Relaxed structures: NaPb3

In NaPb3, every Pb atom was replaced by Ge or In. Each began in the structure of NaPb3, and the atoms and the lattice relaxed within its symmetry.

NaPb3 (Pm-3m), relaxed in rSCAN (GPAW):
{"group": "Pm-3m", "cell": {"a": 4.899}, "sites": [["Na", "1a", 0, 0, 0], ["Pb", "3c", 0, 0.5, 0.5]]}

NaGe3 (Pm-3m), unstable to distortion according to a learned potential, relaxed in rSCAN (GPAW):
{"group": "Pm-3m", "cell": {"a": 4.25}, "sites": [["Ge", "3c", 0, 0.5, 0.5], ["Na", "1a", 0, 0, 0]]}

NaIn3 (Pm-3m), relaxed in PBEsol (VASP):
{"group": "Pm-3m", "cell": {"a": 4.625}, "sites": [["In", "3c", 0, 0.5, 0.5], ["Na", "1a", 0, 0, 0]]}

NaIn3 (Pm-3m), relaxed in rSCAN (GPAW):
{"group": "Pm-3m", "cell": {"a": 4.647}, "sites": [["In", "3c", 0, 0.5, 0.5], ["Na", "1a", 0, 0, 0]]}

NaIn3 (Pm-3m), held on the lattice of NaPb3, relaxed in PBEsol (VASP):
{"group": "Pm-3m", "cell": {"a": 4.849}, "sites": [["In", "3c", 0, 0.5, 0.5], ["Na", "1a", 0, 0, 0]]}

NaIn3 (Pm-3m), held on the lattice of NaPb3, relaxed in rSCAN (GPAW):
{"group": "Pm-3m", "cell": {"a": 4.899}, "sites": [["In", "3c", 0, 0.5, 0.5], ["Na", "1a", 0, 0, 0]]}
